Crystal record: La2YTiO6 (P3m1)

This crystal was derived from La2YScO6 (P3m1; itself made from La2O3 by substitution) by replacing Sc by Ti.

PBEsol: plane-wave DFT (VASP), gave the structure
SevenNet-l3i5: machine-learned potential, relaxed for itself

Computing times, on virtual CPUs of a shared server
Method | k-points | One run
PBEsol (VASP) | 10×10×3 | 2.5 min on 12 CPUs
SevenNet-l3i5 | n/a | 1 s on 1 CPU
One run is the wall time to compute the 10-atom cell from scratch, at fixed geometry with those k-points, plus any analysis of its bands, orbitals and charges, which differs between methods.

A machine-learned potential finds that this structure, once disturbed, distorts and gains at least 143 meV per atom. The density of states is a broadened average over interpolated bands, and can be 20% or more from the value at the Fermi level itself. PBEsol often misses the gap of magnetic compounds like this one. The spins were started parallel, and another order may lie lower.

The crystal is trigonal (P3m1). Its primitive cell in extended XYZ format, in Å:
10
Lattice="3.7196 0 0 -1.8598 3.2212 0 0 0 11.4644" pbc="T T T"
O 0 0 1.994
O 1.86 1.074 3.803
O 0 2.148 11.269
O 0 0 8.026
O 1.86 1.074 9.707
O 0 2.148 5.825
Ti 0 0 9.968
Y 0 0 4.193
La 1.86 1.074 1.109
La 1.86 1.074 7.159

Formation energy (eV/atom): PBEsol gives −3.257, SevenNet-l3i5 gives −3.161
Spin moment per atom (μB): PBEsol gives 0.10
Volume per atom (Å³): PBEsol gives 13.74, SevenNet-l3i5 gives 14.36
Density of states at E_F (states/eV per atom): PBEsol gives 0.24

It has no band gap in PBEsol, and the states at the Fermi level are mainly Ti d.

At 0 K, SevenNet-l3i5 finds it unstable, with imaginary vibration at the zone centre (down to 108i cm⁻¹).